Relaxed structures: Cd2Hg8S5Se5

In Cd2Hg8S5Se5, one Se atom in 10 (site 2 of 5) was replaced by Cl or Te. All runs used one cell of 40 atoms, in which the atoms and the lattice relaxed.

Cd2Hg8S5Se5 (P1), relaxed in r2SCAN:
40
Lattice="-0.0001 8.5685 -0.0002 1.2017 0.0002 -8.4979 -15.1859 -2.142 0.0154" pbc="T T T"
Hg -10.896 2.143 -8.04
Hg -10.896 6.427 -8.04
S -9.491 0 -7.837
S -9.491 4.285 -7.837
Hg -4.961 2.142 -7.223
Hg -4.961 6.426 -7.223
S -3.538 0 -7.033
S -3.538 4.284 -7.033
Cd 0.846 2.142 -6.45
Cd 0.846 6.426 -6.45
Se -12.811 2.142 -6.178
Se -12.811 6.426 -6.178
Hg -8.378 0.001 -5.499
Hg -8.378 4.285 -5.499
Se -6.807 2.142 -5.291
Se -6.807 6.427 -5.291
Hg -2.473 0.001 -4.69
Hg -2.473 4.285 -4.69
Se -0.91 2.142 -4.461
Se -0.91 6.427 -4.461
Hg -11.578 2.143 -3.812
Hg -11.578 6.427 -3.812
S -10.144 0 -3.615
S -10.144 4.284 -3.615
Hg -5.55 2.142 -2.932
Hg -5.55 6.426 -2.932
S -4.137 0 -2.724
S -4.137 4.284 -2.724
Cd 0.233 2.142 -2.065
Cd 0.233 6.426 -2.065
Se -13.411 2.142 -1.87
Se -13.411 6.426 -1.871
Hg -9.011 0.001 -1.302
Hg -9.011 4.285 -1.302
Se -7.447 2.142 -1.061
Se -7.447 6.427 -1.061
Hg -2.962 0 -0.417
Hg -2.962 4.284 -0.417
S -1.532 2.142 -0.218
S -1.532 6.426 -0.218

Cd2Hg8S5Se5 (P1), relaxed in PBEsol:
40
Lattice="-0.0001 8.4939 -0.0002 1.1923 0.0001 -8.4308 -15.0487 -2.1233 0.0178" pbc="T T T"
Hg -10.799 2.124 -7.976
Hg -10.799 6.371 -7.976
S -9.405 0 -7.775
S -9.405 4.247 -7.775
Hg -4.913 2.124 -7.162
Hg -4.913 6.371 -7.162
S -3.504 0 -6.975
S -3.504 4.247 -6.975
Cd 0.84 2.123 -6.403
Cd 0.839 6.37 -6.403
Se -12.692 2.124 -6.125
Se -12.692 6.37 -6.125
Hg -8.308 0 -5.458
Hg -8.308 4.247 -5.458
Se -6.746 2.124 -5.249
Se -6.746 6.371 -5.249
Hg -2.449 0 -4.652
Hg -2.449 4.247 -4.652
Se -0.899 2.124 -4.426
Se -0.899 6.371 -4.426
Hg -11.467 2.124 -3.778
Hg -11.467 6.371 -3.778
S -10.049 0 -3.582
S -10.049 4.247 -3.582
Hg -5.498 2.124 -2.911
Hg -5.498 6.371 -2.911
S -4.098 0 -2.703
S -4.098 4.247 -2.703
Cd 0.228 2.123 -2.045
Cd 0.228 6.37 -2.045
Se -13.288 2.123 -1.855
Se -13.288 6.37 -1.855
Hg -8.929 0 -1.287
Hg -8.929 4.247 -1.287
Se -7.377 2.124 -1.05
Se -7.377 6.371 -1.051
Hg -2.939 0 -0.414
Hg -2.939 4.247 -0.414
S -1.522 2.123 -0.216
S -1.522 6.37 -0.216

Cd2Hg8S5Se5 (started in P1), relaxed in HSE06:
{"group": "Cm", "cell": {"a": 30.403, "b": 4.278, "c": 8.557, "beta": 98.09}, "sites": [["Cd", "2a", 0.498, 0, 0.241], ["Cd", "2a", 0.4981, 0, 0.7571], ["Hg", "2a", 0.1011, 0, 0.5502], ["Hg", "2a", 0.1037, 0, 0.0523], ["Hg", "2a", 0.1975, 0.5, 0.8464], ["Hg", "2a", 0.1985, 0.5, 0.3515], ["Hg", "2a", 0.3027, 0, 0.1494], ["Hg", "2a", 0.3032, 0, 0.6537], ["Hg", "2a", 0.3969, 0.5, 0.4479], ["Hg", "2a", 0.4, 0.5, 0.9503], ["S", "2a", 0.1494, 0.5, 0.5738], ["S", "2a", 0.151, 0.5, 0.0763], ["S", "2a", 0.3507, 0.5, 0.1722], ["S", "2a", 0.351, 0.5, 0.6785], ["S", "2a", 0.4483, 0, 0.9741], ["Se", "2a", 0.0498, 0, 0.2718], ["Se", "2a", 0.05, 0, 0.7782], ["Se", "2a", 0.2499, 0, 0.8743], ["Se", "2a", 0.2511, 0, 0.3763], ["Se", "2a", 0.449, 0, 0.4746]]}

Cd2Hg8S5Se5 (started in P1), relaxed in PBE0:
{"group": "Cm", "cell": {"a": 30.421, "b": 4.273, "c": 8.548, "beta": 98.07}, "sites": [["Cd", "2a", 0.4979, 0, 0.241], ["Cd", "2a", 0.4981, 0, 0.7571], ["Hg", "2a", 0.1011, 0, 0.5501], ["Hg", "2a", 0.1037, 0, 0.0523], ["Hg", "2a", 0.1975, 0.5, 0.8463], ["Hg", "2a", 0.1985, 0.5, 0.3516], ["Hg", "2a", 0.3027, 0, 0.1494], ["Hg", "2a", 0.3032, 0, 0.6538], ["Hg", "2a", 0.3968, 0.5, 0.4479], ["Hg", "2a", 0.4001, 0.5, 0.9504], ["S", "2a", 0.1494, 0.5, 0.5737], ["S", "2a", 0.151, 0.5, 0.0764], ["S", "2a", 0.3507, 0.5, 0.1721], ["S", "2a", 0.351, 0.5, 0.6786], ["S", "2a", 0.4483, 0, 0.9741], ["Se", "2a", 0.0497, 0, 0.2716], ["Se", "2a", 0.05, 0, 0.7782], ["Se", "2a", 0.2499, 0, 0.8743], ["Se", "2a", 0.2511, 0, 0.3763], ["Se", "2a", 0.4491, 0, 0.4747]]}

Cl substituting for Se (site 2 of 5) in Cd2Hg8S5Se5 (P1), 1 in 10, relaxed in r2SCAN:
40
Lattice="-0.0033 8.5779 -0.0003 1.2122 -0.0002 -8.537 -15.2631 -2.1385 0.0232" pbc="T T T"
Hg -10.986 2.146 -8.062
S -9.54 0.029 -7.898
S -9.546 4.269 -7.898
Hg -10.783 6.438 -7.763
Hg -4.966 2.175 -7.271
Hg -4.998 6.409 -7.213
S -3.566 -0.001 -7.067
S -3.51 4.298 -7.041
Cd 0.821 2.166 -6.493
Cd 0.823 6.421 -6.482
Se -12.9 2.154 -6.216
Se -12.906 6.446 -6.193
Hg -8.395 0.047 -5.53
Hg -8.409 4.244 -5.525
Se -6.809 2.152 -5.314
Se -6.884 6.432 -5.319
Hg -2.571 0.002 -4.717
Hg -2.453 4.28 -4.689
Se -0.903 2.104 -4.486
Se -0.912 6.472 -4.486
Hg -11.3 6.443 -4.065
Hg -11.73 2.134 -3.841
S -10.195 0.054 -3.607
S -10.214 4.243 -3.614
Hg -5.586 6.418 -2.983
Hg -5.585 2.165 -2.923
S -4.172 0.001 -2.731
S -4.13 4.295 -2.737
Cd 0.155 2.189 -2.083
Cd 0.16 6.395 -2.092
Se -13.512 2.152 -1.863
Cl -13.608 6.444 -1.868
Hg -8.996 -0.027 -1.293
Hg -9.017 4.318 -1.307
Se -7.489 2.154 -1.058
Se -7.448 6.428 -1.056
Hg -3.034 -0.013 -0.421
Hg -2.999 4.297 -0.421
S -1.545 2.125 -0.218
S -1.529 6.454 -0.216

Cl substituting for Se (site 2 of 5) in Cd2Hg8S5Se5 (P1), 1 in 10, relaxed in PBEsol:
40
Lattice="-0.0033 8.5016 -0.0004 1.2019 -0.0001 -8.463 -15.1238 -2.1195 0.0244" pbc="T T T"
Hg -10.88 2.127 -7.994
S -9.45 0.026 -7.828
S -9.457 4.235 -7.829
Hg -10.707 6.382 -7.718
Hg -4.925 2.151 -7.196
Hg -4.94 6.355 -7.155
S -3.531 0.001 -7.003
S -3.479 4.256 -6.98
Cd 0.813 2.158 -6.437
Cd 0.812 6.353 -6.43
Se -12.771 2.135 -6.154
Se -12.801 6.388 -6.144
Hg -8.329 0.031 -5.483
Hg -8.339 4.222 -5.48
Se -6.762 2.132 -5.27
Se -6.809 6.375 -5.273
Hg -2.537 0 -4.673
Hg -2.438 4.243 -4.647
Se -0.896 2.089 -4.445
Se -0.904 6.411 -4.445
Hg -11.232 6.384 -4.026
Hg -11.587 2.121 -3.802
S -10.096 0.045 -3.572
S -10.11 4.216 -3.576
Hg -5.532 6.362 -2.952
Hg -5.538 2.143 -2.91
S -4.135 0.003 -2.709
S -4.098 4.254 -2.713
Cd 0.162 2.171 -2.062
Cd 0.163 6.334 -2.068
Se -13.375 2.133 -1.851
Cl -13.466 6.386 -1.849
Hg -8.919 -0.023 -1.278
Hg -8.934 4.277 -1.286
Se -7.416 2.134 -1.047
Se -7.378 6.374 -1.044
Hg -3.006 -0.009 -0.419
Hg -2.971 4.254 -0.419
S -1.533 2.107 -0.217
S -1.524 6.396 -0.216

Cl substituting for Se (site 2 of 5) in Cd2Hg8S5Se5 (P1), 1 in 10, relaxed in HSE06:
40
Lattice="-0.0004 8.5828 0.0014 1.2062 -0.0015 -8.5034 -15.3186 -2.145 0.0041" pbc="T T T"
Hg -11.048 2.142 -8.054
S -9.586 0.026 -7.873
S -9.593 4.264 -7.872
Hg -10.821 6.439 -7.756
Hg -4.994 2.155 -7.244
Hg -5.02 6.426 -7.204
S -3.584 -0.006 -7.038
S -3.559 4.295 -7.024
Cd 0.825 2.164 -6.462
Cd 0.83 6.417 -6.456
Se -12.94 2.144 -6.195
Se -12.945 6.439 -6.19
Hg -8.413 0.037 -5.517
Hg -8.422 4.252 -5.517
Se -6.845 2.148 -5.3
Se -6.903 6.433 -5.305
Hg -2.552 0.001 -4.696
Hg -2.489 4.29 -4.684
Se -0.931 2.122 -4.475
Se -0.931 6.46 -4.475
Hg -11.346 6.439 -4.072
Hg -11.734 2.141 -3.836
S -10.226 0.04 -3.609
S -10.234 4.251 -3.61
Hg -5.608 6.426 -2.966
Hg -5.599 2.156 -2.925
S -4.189 -0.004 -2.73
S -4.163 4.295 -2.732
Cd 0.139 2.203 -2.076
Cd 0.145 6.38 -2.079
Se -13.552 2.144 -1.884
Cl -13.701 6.439 -1.875
Hg -9.026 -0.016 -1.296
Hg -9.038 4.308 -1.298
Se -7.507 2.15 -1.064
Se -7.487 6.433 -1.061
Hg -3.039 -0.007 -0.424
Hg -3.023 4.298 -0.419
S -1.565 2.134 -0.212
S -1.553 6.449 -0.209

Te substituting for Se (site 2 of 5) in Cd2Hg8S5Se5 (P1), 1 in 10, relaxed in r2SCAN:
40
Lattice="-0.001 8.6037 0.001 1.2084 -0.0011 -8.5226 -15.2284 -2.1491 0.0211" pbc="T T T"
Hg -10.923 2.144 -8.044
Hg -10.842 6.458 -8
S -9.475 0.023 -7.826
S -9.484 4.279 -7.829
Hg -4.973 2.097 -7.277
Hg -5.005 6.505 -7.25
S -3.63 4.307 -7.073
S -3.523 -0.008 -7.044
Cd 0.858 2.144 -6.464
Cd 0.861 6.459 -6.464
Se -12.85 2.152 -6.192
Se -12.835 6.455 -6.199
Hg -8.353 0.034 -5.484
Hg -8.335 4.271 -5.509
Se -6.761 2.146 -5.289
Se -6.822 6.459 -5.295
Hg -2.552 4.303 -4.761
Hg -2.463 -0.001 -4.674
Se -0.95 2.182 -4.506
Se -0.946 6.422 -4.505
Hg -11.513 6.436 -3.876
Hg -11.607 2.164 -3.828
S -10.15 0.021 -3.639
S -10.12 4.278 -3.633
Hg -5.534 2.16 -2.906
Hg -5.562 6.444 -2.935
S -4.144 -0.007 -2.722
S -4.138 4.309 -2.722
Cd 0.129 2.262 -2.086
Cd 0.133 6.344 -2.086
Se -13.433 2.153 -1.868
Te -13.462 6.457 -1.882
Hg -9.051 0 -1.312
Hg -9.031 4.305 -1.286
Se -7.472 2.145 -1.076
Se -7.478 6.462 -1.073
Hg -2.958 -0.003 -0.424
Hg -3.03 4.308 -0.366
S -1.575 2.174 -0.194
S -1.569 6.432 -0.193

Te substituting for Se (site 2 of 5) in Cd2Hg8S5Se5 (P1), 1 in 10, relaxed in PBEsol:
40
Lattice="-0.0005 8.5243 0.0001 1.1982 -0.0002 -8.4544 -15.0975 -2.1301 0.0214" pbc="T T T"
Hg -10.831 2.131 -7.985
Hg -10.752 6.395 -7.937
S -9.399 0.023 -7.771
S -9.399 4.241 -7.771
Hg -4.929 2.093 -7.204
Hg -4.954 6.431 -7.185
S -3.501 -0.006 -6.988
S -3.585 4.267 -7.01
Cd 0.85 2.126 -6.417
Cd 0.853 6.398 -6.415
Se -12.734 2.131 -6.14
Se -12.722 6.394 -6.15
Hg -8.291 0.028 -5.456
Hg -8.277 4.237 -5.466
Se -6.765 6.399 -5.253
Se -6.713 2.127 -5.246
Hg -2.517 4.263 -4.71
Hg -2.447 -0.001 -4.647
Se -0.936 2.157 -4.467
Se -0.934 6.367 -4.467
Hg -11.5 2.139 -3.795
Hg -11.411 6.385 -3.846
S -10.055 0.021 -3.607
S -10.038 4.242 -3.603
Hg -5.491 2.133 -2.889
Hg -5.512 6.391 -2.914
S -4.105 -0.006 -2.702
S -4.109 4.269 -2.704
Cd 0.127 2.236 -2.062
Cd 0.131 6.287 -2.064
Se -13.317 2.131 -1.855
Te -13.346 6.395 -1.869
Hg -8.965 0 -1.296
Hg -8.95 4.264 -1.282
Se -7.403 2.126 -1.061
Se -7.407 6.4 -1.061
Hg -2.94 -0.004 -0.416
Hg -3.003 4.267 -0.379
S -1.567 2.151 -0.192
S -1.56 6.373 -0.191

Te substituting for Se (site 2 of 5) in Cd2Hg8S5Se5 (P1), 1 in 10, relaxed in HSE06:
40
Lattice="-0.0001 8.5822 0.0005 1.2042 -0.0005 -8.5041 -15.2519 -2.1453 0.0102" pbc="T T T"
Hg -10.947 2.144 -8.04
Hg -10.873 6.439 -7.997
S -9.494 0.022 -7.825
S -9.496 4.269 -7.826
Hg -4.999 2.108 -7.25
Hg -5.023 6.472 -7.234
S -3.623 4.295 -7.051
S -3.548 -0.006 -7.032
Cd 0.859 2.139 -6.452
Cd 0.862 6.443 -6.452
Se -12.857 2.145 -6.183
Se -12.845 6.437 -6.194
Hg -8.379 0.027 -5.492
Hg -8.366 4.265 -5.504
Se -6.79 2.141 -5.283
Se -6.837 6.441 -5.29
Hg -2.471 -0.002 -4.678
Hg -2.539 4.292 -4.74
Se -0.954 2.17 -4.496
Se -0.95 6.411 -4.496
Hg -11.548 6.427 -3.874
Hg -11.62 2.153 -3.824
S -10.155 0.019 -3.631
S -10.137 4.271 -3.628
Hg -5.56 2.15 -2.917
Hg -5.583 6.432 -2.939
S -4.151 -0.006 -2.725
S -4.153 4.297 -2.725
Cd 0.135 2.248 -2.078
Cd 0.138 6.335 -2.078
Se -13.447 2.145 -1.875
Te -13.475 6.438 -1.884
Hg -9.049 0.001 -1.31
Hg -9.034 4.29 -1.295
Se -7.472 2.14 -1.073
Se -7.481 6.443 -1.072
Hg -2.987 -0.004 -0.422
Hg -3.042 4.295 -0.383
S -1.584 2.165 -0.196
S -1.578 6.417 -0.195

Te substituting for Se (site 2 of 5) in Cd2Hg8S5Se5 (P1), 1 in 10, relaxed in PBE0:
40
Lattice="-0.0002 8.5746 0.0006 1.2031 -0.0006 -8.4968 -15.2449 -2.1434 0.0093" pbc="T T T"
Hg -10.943 2.142 -8.034
Hg -10.867 6.433 -7.99
S -9.49 0.023 -7.818
S -9.492 4.265 -7.819
Hg -4.997 2.105 -7.245
Hg -5.022 6.467 -7.228
S -3.546 -0.007 -7.026
S -3.623 4.292 -7.046
Cd 0.858 2.137 -6.447
Cd 0.862 6.437 -6.446
Se -12.852 2.143 -6.179
Se -12.84 6.431 -6.19
Hg -8.375 0.028 -5.487
Hg -8.362 4.261 -5.5
Se -6.786 2.139 -5.279
Se -6.835 6.436 -5.285
Hg -2.47 -0.002 -4.674
Hg -2.54 4.289 -4.737
Se -0.953 2.169 -4.493
Se -0.95 6.405 -4.492
Hg -11.544 6.421 -3.871
Hg -11.617 2.151 -3.821
S -10.151 0.019 -3.63
S -10.133 4.267 -3.626
Hg -5.557 2.148 -2.914
Hg -5.58 6.427 -2.936
S -4.148 -0.006 -2.722
S -4.151 4.294 -2.722
Cd 0.134 2.246 -2.076
Cd 0.138 6.329 -2.076
Se -13.442 2.143 -1.874
Te -13.47 6.432 -1.883
Hg -9.046 0.001 -1.31
Hg -9.032 4.287 -1.295
Se -7.47 2.138 -1.073
Se -7.478 6.437 -1.072
Hg -2.983 -0.004 -0.421
Hg -3.04 4.292 -0.381
S -1.583 2.163 -0.196
S -1.576 6.412 -0.195
